Relaxed structures: CuInSe2

Films of CuInSe2 with (11-20) faces were cut to different thicknesses. Each has the bulk's composition, and bare surfaces. Indices refer to the conventional cell of the ordered crystal (P3m1). The in-plane lattice was held at the bulk's, and all atoms relaxed.

The (11-20) surface of CuInSe2 (P3m1), 4.1 Å film, relaxed in PBEsol (Quantum ESPRESSO):
8
Lattice="6.7149 0 0 0 7.0332 0 0 0 15.0318" pbc="T T F"
Se 0.743 3.561 6.199
Se 4.528 5.88 6.486
In 3.079 3.845 7.038
Cu 0.032 5.469 7.326
Cu 0.032 1.953 7.706
In 3.079 0.329 7.994
Se 4.528 2.363 8.546
Se 0.743 0.044 8.833

The (11-20) surface of CuInSe2 (P3m1), 6.1 Å film, relaxed in PBEsol (Quantum ESPRESSO):
12
Lattice="6.7149 0 0 0 7.0332 0 0 0 17.0637" pbc="T T F"
Se 0.642 3.167 6.247
Se 4.565 5.953 6.468
In 2.902 4.056 6.78
Cu 0.106 5.215 7.239
Se 0.806 0.033 8.532
In 3.402 0.097 8.532
Se 4.341 2.57 8.532
Cu 0.166 2.717 8.532
Cu 0.106 5.215 9.825
In 2.902 4.056 10.284
Se 4.565 5.953 10.596
Se 0.642 3.167 10.816

The (11-20) surface of CuInSe2 (P3m1), 8.1 Å film, relaxed in PBEsol (Quantum ESPRESSO):
16
Lattice="6.7149 0 0 0 7.0332 0 0 0 19.0955" pbc="T T F"
Se 0.612 3.217 6.137
Se 4.564 5.867 6.578
In 2.821 4.025 6.913
Cu 0.121 5.167 7.337
Se 4.401 2.498 8.445
Cu 0.202 2.554 8.385
In 3.312 0.098 8.469
Se 0.732 0.018 8.599
Se 0.732 3.535 10.497
In 3.312 3.614 10.626
Se 4.401 6.014 10.65
Cu 0.202 6.071 10.71
Cu 0.121 1.651 11.759
In 2.821 0.509 12.183
Se 4.564 2.35 12.518
Se 0.612 6.734 12.958
